Crystal record: Au3Al2 (I4/mmm)

This crystal was modelled from Pd3Al2 (I4/mmm) by replacing Pd by Au.

How was it computed?
Structure relaxed by r2SCAN in our DFT code. Relaxed separately: PBEsol (our DFT code).

Computing times, on virtual CPUs of a shared AMD EPYC server
Method | k-points | One run
r2SCAN (our DFT code) | 12×12×12 | 68 s on 1 CPU
PBEsol (our DFT code) | 12×12×12 | 46 s on 1 CPU
r2SCAN-L (VASP) | 12×12×12 | not given
r2SCAN+rVV10 (VASP) | 12×12×12 | not given
HSE06 (our DFT code) | 10×10×10 | 59 s on 8 CPUs
One run is the wall time to compute the 5-atom cell from scratch, at fixed geometry with those k-points, plus any analysis of its bands, orbitals and charges, which differs between methods.

The cell's proportions changed by 23% as it relaxed. A machine-learned potential finds that this structure, once disturbed, distorts and gains at least 15 meV per atom. The plasma energy is the unscreened one, from the bands' slopes on the Fermi surface, which was sampled on a fine grid of its own, and not on the k-mesh. It is not the plasmon's energy, which is shifted by transitions between bands. Among metals that have been measured, Drude fits to optical data mostly come within 10% of such values for simple and noble metals. They are up to about 40% lower for transition metals and their compounds, and lower still for strongly correlated ones. The mean over directions is a root mean square, and can be far from the value in any one direction: here the values in the basal plane and along c differ by a factor of up to 1.7. Spin-orbit coupling can matter with Au: in tests on metals with 5d elements, it lowered the plasma energy by 5% typically and 17% at most. The product ρλ of resistivity and mean free path follows from the Fermi surface alone, which was sampled on a fine grid of its own, and not on the k-mesh. It assumes one mean free path λ for all electrons, and gives neither ρ nor λ by itself. The smaller it is, the less resistivity a thin film's or wire's surfaces add. As a guide to real films it is rough: among metals that have been measured, fits to resistivity against thickness match it for some, and are larger for most, at times tenfold. The mean over directions is a harmonic one, and can be far from the value in any one direction: here the values in the basal plane and along c differ by a factor of up to 2.4. Spin-orbit coupling can matter with Au: in tests on W and Pt, it raised ρλ by 10 to 25%.

Where are the atoms?
Tetragonal, I4/mmm (No. 139), with a = 3.430 Å, c = 13.997 Å
Al 4e (0, 0, 0.3946)
Au 2a (0, 0, 0), 4e (0, 0, 0.1942)

What does the calculation predict?
Method | Formation energy (eV/atom) | Volume per atom (Å³) | Drude plasma energy (mean over directions), in eV | Resistivity times mean free path, ρλ (mean over directions), in 10⁻¹⁶ Ω m²
r2SCAN | −0.303 | 16.47 | 6.79 | 12.5
PBEsol | −0.354 | 16.25 | 6.63 | 12.6

It has no band gap in r2SCAN. It has none in HSE06 either.

What is known of its stability?
At 0 K, PBEsol finds no imaginary vibration at the zone centre, though the machine-learned potential PET-OMAD-S finds a vibration that is very soft or unstable.